Relaxed structures: Pt3NiGeSi3

Shear strain was applied to Pt3NiGeSi3 between [001] and [010]. The strain is the decrease of the right angle between them, in hundredths of a radian. Indices refer to the conventional cell of the ordered crystal (Pm). Only the atoms relaxed in the strained cells.

Pt3NiGeSi3 (Pm), relaxed in PBEsol (VASP):
{"group": "Pm", "cell": {"a": 5.479, "b": 3.559, "c": 5.952, "beta": 90.09}, "sites": [["Ge", "1a", 0.6871, 0, 0.9227], ["Ni", "1a", 0.0046, 0, 0.2039], ["Pt", "1a", 0.4988, 0, 0.3051], ["Pt", "1b", 0.0076, 0.5, 0.812], ["Pt", "1b", 0.4994, 0.5, 0.681], ["Si", "1a", 0.1705, 0, 0.5723], ["Si", "1b", 0.303, 0.5, 0.0975], ["Si", "1b", 0.829, 0.5, 0.4056]]}

Pt3NiGeSi3 (Pm), +0.75% shear strain between [001] and [010], relaxed in PBEsol (VASP):
8
Lattice="-0.009 0 -5.4792 -0.0133 -3.559 0 -5.9523 -0.0223 0" pbc="T T T"
Si -3.552 -1.796 -4.542
Ge -0.466 -0.01 -3.765
Pt -4.154 -3.571 -2.733
Pt -1.91 -1.791 -2.736
Si -5.381 -1.792 -1.66
Si -2.561 -3.564 -0.935
Ni -4.752 -3.575 -0.025
Pt -1.126 -1.785 -0.042

Pt3NiGeSi3 (Pm), +1.5% shear strain between [001] and [010], relaxed in PBEsol (VASP):
8
Lattice="-0.009 -0.0001 -5.4792 -0.0267 -3.559 0 -5.9523 -0.0446 0" pbc="T T T"
Si -3.559 -1.813 -4.542
Ge -0.467 -0.02 -3.765
Pt -4.167 -3.583 -2.733
Pt -1.917 -1.802 -2.736
Si -5.388 -1.805 -1.659
Si -2.574 -3.568 -0.935
Ni -4.765 -3.591 -0.025
Pt -1.133 -1.79 -0.042

Pt3NiGeSi3 (Pm), +2.25% shear strain between [001] and [010], relaxed in PBEsol (VASP):
8
Lattice="-0.009 -0.0001 -5.4792 -0.04 -3.559 0 -5.9523 -0.067 0" pbc="T T T"
Si -3.566 -1.83 -4.542
Ge -0.467 -0.031 -3.766
Pt -4.181 -3.596 -2.733
Pt -1.923 -1.813 -2.736
Si -5.394 -1.818 -1.658
Si -2.587 -3.573 -0.935
Ni -4.778 -3.607 -0.025
Pt -1.14 -1.796 -0.042
